Computed properties of Mg2Cd2S3Se (Pmmm)

This crystal was built from Cd4S3Se (Pmmm; itself made from CdS by substitution) by replacing 50% of the Cd by Mg in an ordered pattern.

Method
VASP relaxed the cell in r2SCAN, with PBE PAW potentials (Mg, S, Se, Cd), a 450 eV cutoff, Gaussian smearing of 0.1 eV. A copy was also relaxed with the hybrid HSE06 (VASP) and PBEsol (VASP).

Computing times, on virtual CPUs of a shared Intel Xeon server
Method | k-points | One run
r2SCAN (VASP) | 10×7×5 | 4.4 min on 1 CPU
PBEsol (VASP) | 10×7×5 | 3 min on 1 CPU
r2SCAN+D4 (VASP) | 10×7×5 | 3.8 min on 2 CPUs
HSE03 (VASP) | 4×3×2 | 4.3 min on 16 CPUs
HSE06 (VASP) | 4×3×2 | 4.5 min on 16 CPUs
One run is the wall time to compute the 8-atom cell from scratch, at fixed geometry with those k-points, plus any analysis of its bands, orbitals and charges, which differs between methods. Semilocal runs correct the energies, forces and stresses of HSE03 (VASP) and HSE06 (VASP) for a coarse k-mesh, and a single run's time leaves them out.

The formation energy's elemental references include the S8 molecule. The HSE06 k-mesh is coarse, which can put its gap about 0.05 eV off. The density of states is a broadened average over interpolated bands, and can be 20% or more from the value at the Fermi level itself.

Properties
Property | Method and value
Band gap (eV) | r2SCAN gives 0.41, HSE06 gives 0.87, PBEsol gives 0.00
Formation energy (eV/atom) | r2SCAN gives −1.122, HSE06 gives −1.027, PBEsol gives −0.945
Volume per atom (Å³) | r2SCAN gives 19.87, HSE06 gives 19.80, PBEsol gives 19.46
Bulk modulus (GPa) | r2SCAN gives 79, PBEsol gives 79
Density of states within 0.4 eV of E_F (states/eV per atom) | PBEsol gives 0.13
Shear modulus (GPa) | r2SCAN gives 44, PBEsol gives 42

In r2SCAN the valence edge is mainly Se p and S p; the conduction edge is mainly Cd s.

Stability
At 0 K, PBEsol finds no imaginary vibration at the zone centre. Its r2SCAN energy of mixing from Cd4S3Se and Mg4S3Se in the Pmmm structure is +31 meV/atom.

Structure
data_Mg2Cd2S3Se
_symmetry_space_group_name_H-M 'Pmmm'
_symmetry_Int_Tables_number 47
_cell_length_a 3.829
_cell_length_b 5.416
_cell_length_c 7.663
_cell_angle_alpha 90
_cell_angle_beta 90
_cell_angle_gamma 90
loop_
_atom_site_label
_atom_site_fract_x
_atom_site_fract_y
_atom_site_fract_z
S1 0.5 0 0.2533
S2 0 0.5 0.5
Se1 0 0.5 0
Mg1 0 0 0
Cd1 0.5 0.5 0.2589
Mg2 0 0 0.5